Relaxed structures: WPd6In

One point defect at a time was put into WPd6In: Pd vacancy (next to 2 In, 8 Pd and 2 W); W vacancy. The perfect cell has 32 atoms. Its lattice was held, and the atoms relaxed.

A neutral Pd vacancy (next to 2 In, 8 Pd and 2 W) in WPd6In (P4/mmm), 32-atom cell, relaxed in r2SCAN (VASP):
{"group": "Imm2", "cell": {"a": 7.877, "b": 7.877, "c": 15.953}, "sites": [["In", "4c", 0.2404, 0, 0.496], ["In", "4c", 0.2486, 0, 0.9997], ["Pd", "2a", 0, 0, 0.1297], ["Pd", "2a", 0, 0, 0.6306], ["Pd", "2a", 0, 0, 0.8698], ["Pd", "2b", 0, 0.5, 0.134], ["Pd", "2b", 0, 0.5, 0.3655], ["Pd", "2b", 0, 0.5, 0.6367], ["Pd", "2b", 0, 0.5, 0.8671], ["Pd", "4d", 0, 0.2373, 0.2517], ["Pd", "4d", 0, 0.2456, 0.7507], ["Pd", "4d", 0, 0.2541, 0.5005], ["Pd", "4d", 0, 0.2554, 0.9997], ["Pd", "8e", 0.2472, 0.2447, 0.3677], ["Pd", "8e", 0.2493, 0.2515, 0.1321], ["W", "4c", 0.2484, 0, 0.2506], ["W", "4c", 0.2492, 0.5, 0.2506]]}

A neutral Pd vacancy (next to 2 In, 8 Pd and 2 W) in WPd6In (P4/mmm), 32-atom cell, relaxed in PBEsol (VASP):
{"group": "Imm2", "cell": {"a": 7.821, "b": 7.821, "c": 15.806}, "sites": [["In", "4c", 0.2399, 0, 0.4959], ["In", "4c", 0.2484, 0, 0.9998], ["Pd", "2a", 0, 0, 0.1297], ["Pd", "2a", 0, 0, 0.6304], ["Pd", "2a", 0, 0, 0.8701], ["Pd", "2b", 0, 0.5, 0.1334], ["Pd", "2b", 0, 0.5, 0.366], ["Pd", "2b", 0, 0.5, 0.6362], ["Pd", "2b", 0, 0.5, 0.8673], ["Pd", "4d", 0, 0.2382, 0.2515], ["Pd", "4d", 0, 0.2457, 0.7508], ["Pd", "4d", 0, 0.2546, 0.5006], ["Pd", "4d", 0, 0.2556, 0.9998], ["Pd", "8e", 0.2475, 0.2454, 0.3679], ["Pd", "8e", 0.2493, 0.2514, 0.132], ["W", "4c", 0.2483, 0, 0.2507], ["W", "4c", 0.2492, 0.5, 0.2506]]}

A neutral W vacancy in WPd6In (P4/mmm), 32-atom cell, relaxed in r2SCAN (VASP):
{"group": "I4/mmm", "cell": {"a": 7.877, "c": 15.953}, "sites": [["In", "4d", 0, 0.5, 0.25], ["In", "4e", 0, 0, 0.2458], ["Pd", "8f", 0.25, 0.25, 0.25], ["Pd", "8h", 0.2465, 0.2465, 0.5], ["Pd", "16n", 0, 0.2486, 0.3813], ["Pd", "16n", 0, 0.2541, 0.1176], ["W", "2b", 0, 0, 0.5], ["W", "4c", 0, 0.5, 0]]}

A neutral W vacancy in WPd6In (P4/mmm), 32-atom cell, relaxed in PBEsol (VASP):
{"group": "I4/mmm", "cell": {"a": 7.821, "c": 15.806}, "sites": [["In", "4d", 0, 0.5, 0.25], ["In", "4e", 0, 0, 0.2461], ["Pd", "8f", 0.25, 0.25, 0.25], ["Pd", "8h", 0.2469, 0.2469, 0.5], ["Pd", "16n", 0, 0.2488, 0.3812], ["Pd", "16n", 0, 0.2535, 0.1177], ["W", "2b", 0, 0, 0.5], ["W", "4c", 0, 0.5, 0]]}
